Relaxed structures: Mg2SiO4

A uniaxial stress strained Mg2SiO4 along [001]. Positive strain is tensile. The atoms and the rest of the lattice relaxed, so that the only stress is the imposed one.

Mg2SiO4 (Fd-3m), +0.8% uniaxial strain along [001], relaxed in PBEsol (VASP):
{"group": "I4_1/amd", "origin": 2, "cell": {"a": 5.7, "c": 8.142}, "sites": [["Mg", "8c", 0, 0, 0], ["O", "16h", 0, 0.0112, 0.2553], ["Si", "4b", 0, 0.25, 0.375]]}

Mg2SiO4 (Fd-3m), +1.6% uniaxial strain along [001], relaxed in PBEsol (VASP):
{"group": "I4_1/amd", "origin": 2, "cell": {"a": 5.689, "c": 8.206}, "sites": [["Mg", "8c", 0, 0, 0], ["O", "16h", 0, 0.0115, 0.2552], ["Si", "4b", 0, 0.25, 0.375]]}

Mg2SiO4 (Fd-3m), +2.4% uniaxial strain along [001], relaxed in PBEsol (VASP):
{"group": "I4_1/amd", "origin": 2, "cell": {"a": 5.678, "c": 8.271}, "sites": [["Mg", "8c", 0, 0, 0], ["O", "16h", 0, 0.0117, 0.2552], ["Si", "4b", 0, 0.25, 0.375]]}

Mg2SiO4 (Fd-3m), +2.4% uniaxial strain along [001], other dimensions held, relaxed in PBEsol (VASP):
{"group": "I4_1/amd", "origin": 2, "cell": {"a": 5.711, "c": 8.271}, "sites": [["Mg", "8c", 0, 0, 0], ["O", "16h", 0, 0.0119, 0.2555], ["Si", "4b", 0, 0.25, 0.375]]}
